Relaxed structures: Si6Ge5Sn

A uniaxial stress strained Si6Ge5Sn along [0001]. Positive strain is tensile. Indices refer to the conventional cell of the ordered crystal (P3m1). The atoms and the rest of the lattice relaxed, so that the only stress is the imposed one.

Si6Ge5Sn (P3m1), -2% uniaxial strain along [0001], relaxed in PBEsol (GPAW):
{"group": "P3m1", "cell": {"a": 3.987, "c": 19.162}, "sites": [["Ge", "1a", 0, 0, 0.0879], ["Ge", "1b", "1/3", "2/3", 0.3727], ["Ge", "1b", "1/3", "2/3", 0.757], ["Ge", "1b", "1/3", "2/3", 0.8829], ["Ge", "1c", "2/3", "1/3", 0.9249], ["Si", "1a", 0, 0, 0.2126], ["Si", "1a", 0, 0, 0.5687], ["Si", "1b", "1/3", "2/3", 0.248], ["Si", "1c", "2/3", "1/3", 0.049], ["Si", "1c", "2/3", "1/3", 0.4114], ["Si", "1c", "2/3", "1/3", 0.5329], ["Sn", "1a", 0, 0, 0.7022]]}

Si6Ge5Sn (P3m1), -1% uniaxial strain along [0001], relaxed in PBEsol (GPAW):
{"group": "P3m1", "cell": {"a": 3.979, "c": 19.357}, "sites": [["Ge", "1a", 0, 0, 0.0881], ["Ge", "1b", "1/3", "2/3", 0.3723], ["Ge", "1b", "1/3", "2/3", 0.7573], ["Ge", "1b", "1/3", "2/3", 0.8826], ["Ge", "1c", "2/3", "1/3", 0.9251], ["Si", "1a", 0, 0, 0.2123], ["Si", "1a", 0, 0, 0.569], ["Si", "1b", "1/3", "2/3", 0.2483], ["Si", "1c", "2/3", "1/3", 0.0486], ["Si", "1c", "2/3", "1/3", 0.4117], ["Si", "1c", "2/3", "1/3", 0.5326], ["Sn", "1a", 0, 0, 0.702]]}

Si6Ge5Sn (P3m1), +1% uniaxial strain along [0001], relaxed in PBEsol (GPAW):
{"group": "P3m1", "cell": {"a": 3.963, "c": 19.748}, "sites": [["Ge", "1a", 0, 0, 0.0887], ["Ge", "1b", "1/3", "2/3", 0.3717], ["Ge", "1b", "1/3", "2/3", 0.758], ["Ge", "1b", "1/3", "2/3", 0.8821], ["Ge", "1c", "2/3", "1/3", 0.9257], ["Si", "1a", 0, 0, 0.2117], ["Si", "1a", 0, 0, 0.5695], ["Si", "1b", "1/3", "2/3", 0.2489], ["Si", "1c", "2/3", "1/3", 0.0481], ["Si", "1c", "2/3", "1/3", 0.4122], ["Si", "1c", "2/3", "1/3", 0.532], ["Sn", "1a", 0, 0, 0.7015]]}

Si6Ge5Sn (P3m1), +2% uniaxial strain along [0001], relaxed in PBEsol (GPAW):
{"group": "P3m1", "cell": {"a": 3.955, "c": 19.944}, "sites": [["Ge", "1a", 0, 0, 0.0889], ["Ge", "1b", "1/3", "2/3", 0.3714], ["Ge", "1b", "1/3", "2/3", 0.7584], ["Ge", "1b", "1/3", "2/3", 0.882], ["Ge", "1c", "2/3", "1/3", 0.9261], ["Si", "1a", 0, 0, 0.2114], ["Si", "1a", 0, 0, 0.5697], ["Si", "1b", "1/3", "2/3", 0.2491], ["Si", "1c", "2/3", "1/3", 0.0479], ["Si", "1c", "2/3", "1/3", 0.4124], ["Si", "1c", "2/3", "1/3", 0.5316], ["Sn", "1a", 0, 0, 0.7011]]}

Si6Ge5Sn (P3m1), +2% uniaxial strain along [0001], other dimensions held, relaxed in PBEsol (GPAW):
{"group": "P3m1", "cell": {"a": 3.971, "c": 19.944}, "sites": [["Ge", "1a", 0, 0, 0.0888], ["Ge", "1b", "1/3", "2/3", 0.3716], ["Ge", "1b", "1/3", "2/3", 0.7581], ["Ge", "1b", "1/3", "2/3", 0.882], ["Ge", "1c", "2/3", "1/3", 0.9259], ["Si", "1a", 0, 0, 0.2114], ["Si", "1a", 0, 0, 0.5697], ["Si", "1b", "1/3", "2/3", 0.249], ["Si", "1c", "2/3", "1/3", 0.0479], ["Si", "1c", "2/3", "1/3", 0.4124], ["Si", "1c", "2/3", "1/3", 0.5318], ["Sn", "1a", 0, 0, 0.7014]]}
